Relaxed structures: WSTe

In a sheet of WSTe, every W atom was replaced by Nb, Mo or Sn. Each began in the structure of WSTe, and the atoms and the in-plane lattice relaxed within its symmetry.

A sheet of WSTe, relaxed in PBE:
9
Lattice="3.3729 0 0 -1.6864 8.687 0 0 0 16.8393" pbc="T T F"
Te 1.686 4.747 6.513
Te 0 7.79 6.65
S 0 1.94 6.956
W 0 5.719 8.442
W 0 0.118 8.526
W 1.686 2.85 8.463
S 1.686 4.774 9.914
S 0 2.013 10.031
Te 0 7.691 10.368

A sheet of NbSTe, relaxed in PBE:
9
Lattice="3.4568 0 0 -1.7284 9.1783 0 0 0 16.8982" pbc="T T F"
Te 1.728 5 6.458
Te 0 8.228 6.686
S 0 2.031 6.919
Nb 1.728 2.975 8.453
Nb 0 6.007 8.475
Nb 0 0.235 8.561
S 1.728 5.039 9.883
S 0 2.162 10.058
Te 0 8.095 10.421

A sheet of MoSTe, relaxed in PBE:
9
Lattice="3.3697 0 0 -1.6848 8.6825 0 0 0 16.853" pbc="T T F"
Te 1.685 4.743 6.501
Te 0 7.786 6.64
S 0 1.94 6.948
Mo 1.685 2.854 8.448
Mo 0 5.713 8.425
Mo 0 0.117 8.508
S 1.685 4.775 9.893
S 0 2.009 10.006
Te 0 7.685 10.343

A sheet of SnSTe, unstable to distortion according to a learned potential, relaxed in PBE:
9
Lattice="3.7006 0 0 -1.8503 11.02 0 0 0 16.9132" pbc="T T F"
Te 1.85 5.439 6.32
S 0 1.796 6.612
Te 0 8.481 6.854
Sn 1.85 10.674 7.917
Sn 1.85 3.246 8.004
S 0 3.326 9.694
Sn 0 8.128 9.67
Te 0 10.862 10.376
S 1.85 6.818 10.535

A sheet of SnSTe, held on the lattice of WSTe, relaxed in PBE:
9
Lattice="3.373 0 0 -1.6865 8.6872 0 0 0 16.8393" pbc="T T F"
Te 0 7.688 4.397
Te 1.687 4.589 6.42
S 0 1.563 6.795
Sn 1.687 7.63 6.862
Sn 1.687 2.546 8.499
Sn 0 6.767 9.769
S 0 1.508 10.537
S 1.687 5.219 10.622
Te 1.687 0.133 11.962
